Relaxed structures: CaFe2BiO6

The amount of Mn in CaFe2BiO6 was varied, by putting it in place of one Fe atom (site 2 of 2) in cells of 40 and 20 atoms. In each cell the atoms and the lattice relaxed.

CaFe2BiO6 (R3), spin-polarized, relaxed in PBEsol (doubtful):
{"group": "R3", "cell": {"a": 5.363, "c": 12.942}, "sites": [["Bi", "3a", 0, 0, 0.4911], ["Ca", "3a", 0, 0, 0.9812], ["Fe", "3a", 0, 0, 0.2245], ["Fe", "3a", 0, 0, 0.7256], ["O", "9b", 0.1083, 0.3339, 0.806], ["O", "9b", 0.1114, 0.7679, 0.3025]]}

Mn substituting for Fe (site 2 of 2) in CaFe2BiO6 (R3), 12.5% Mn, spin-polarized, relaxed in r2SCAN:
{"group": "R3", "cell": {"a": 10.91, "c": 13.365}, "sites": [["Bi", "3a", 0, 0, 0.5001], ["Bi", "9b", 0.0034, 0.4987, 0.4997], ["Ca", "3a", 0, 0, 0.0145], ["Ca", "9b", 0.0028, 0.4996, 0.0105], ["Fe", "3a", 0, 0, 0.2693], ["Fe", "9b", 0.0003, 0.5021, 0.2711], ["Fe", "9b", 0.0004, 0.5007, 0.7732], ["Mn", "3a", 0, 0, 0.7802], ["O", "9b", 0.0052, 0.2821, 0.5268], ["O", "9b", 0.0447, 0.1679, 0.7075], ["O", "9b", 0.0523, 0.6776, 0.7026], ["O", "9b", 0.0586, 0.8896, 0.1942], ["O", "9b", 0.1176, 0.4448, 0.698], ["O", "9b", 0.1177, 0.6704, 0.1987], ["O", "9b", 0.1576, 0.1177, 0.8655], ["O", "9b", 0.1599, 0.0502, 0.3671]]}

Mn substituting for Fe (site 2 of 2) in CaFe2BiO6 (R3), 12.5% Mn, spin-polarized, relaxed in PBEsol (doubtful):
{"group": "R3", "cell": {"a": 10.722, "c": 12.967}, "sites": [["Bi", "3a", 0, 0, 0.5088], ["Bi", "9b", 0.1664, 0.3335, 0.8416], ["Ca", "3a", 0, 0, 0.0169], ["Ca", "9b", 0.0055, 0.5025, 0.0187], ["Fe", "3a", 0, 0, 0.273], ["Fe", "9b", 0.0002, 0.4998, 0.7756], ["Fe", "9b", 0.0004, 0.5, 0.2744], ["Mn", "3a", 0, 0, 0.7754], ["O", "9b", 0.0042, 0.2792, 0.5232], ["O", "9b", 0.0495, 0.1708, 0.7], ["O", "9b", 0.0569, 0.6746, 0.7006], ["O", "9b", 0.0606, 0.8918, 0.1938], ["O", "9b", 0.113, 0.4449, 0.6937], ["O", "9b", 0.1137, 0.6699, 0.1968], ["O", "9b", 0.1621, 0.0566, 0.3644], ["O", "9b", 0.1629, 0.1173, 0.8619]]}

Mn substituting for Fe (site 2 of 2) in CaFe2BiO6 (R3), 25% Mn, spin-polarized, relaxed in r2SCAN:
20
Lattice="-2.7216 4.7139 0 2.7216 4.7139 0 -2.7216 1.5713 -8.911" pbc="T T T"
Fe -2.722 7.856 -8.056
O -0.339 4.764 -7.059
O -3.957 6.752 -7.059
O -1.147 7.339 -7.059
Bi -2.722 4.714 -6.682
Mn 0 6.285 -5.928
O -2.357 3.179 -4.948
O -1.575 5.797 -4.948
O -1.512 9.879 -4.948
Ca -2.722 7.856 -4.604
Fe -2.722 4.714 -3.625
O -0.346 1.594 -2.627
O -1.168 4.217 -2.627
O -1.207 8.331 -2.627
Bi 0 6.285 -2.221
Fe 0 3.143 -1.441
O -1.597 2.648 -0.468
O 0.37 4.773 -0.468
O -1.494 6.721 -0.468
Ca -2.722 4.714 -0.164

Mn substituting for Fe (site 2 of 2) in CaFe2BiO6 (R3), 25% Mn, spin-polarized, relaxed in PBEsol:
20
Lattice="-2.6882 4.6561 0 2.6882 4.6561 0 -2.6882 1.552 -8.685" pbc="T T T"
Fe -2.688 7.76 -7.94
O -0.33 4.681 -6.868
O -3.889 6.686 -6.868
O -1.157 7.257 -6.868
Bi -2.688 4.656 -6.598
Mn 0 6.208 -5.756
O -2.343 3.139 -4.76
O -1.547 5.714 -4.76
O -1.487 9.771 -4.76
Ca -2.688 7.76 -4.596
Fe -2.688 4.656 -3.533
O -0.312 1.572 -2.518
O -1.17 4.14 -2.518
O -1.206 8.255 -2.518
Bi 0 6.208 -2.27
Fe 0 3.104 -1.433
O -1.533 2.591 -0.427
O 0.322 4.688 -0.427
O -1.477 6.689 -0.427
Ca -2.688 4.656 -0.203
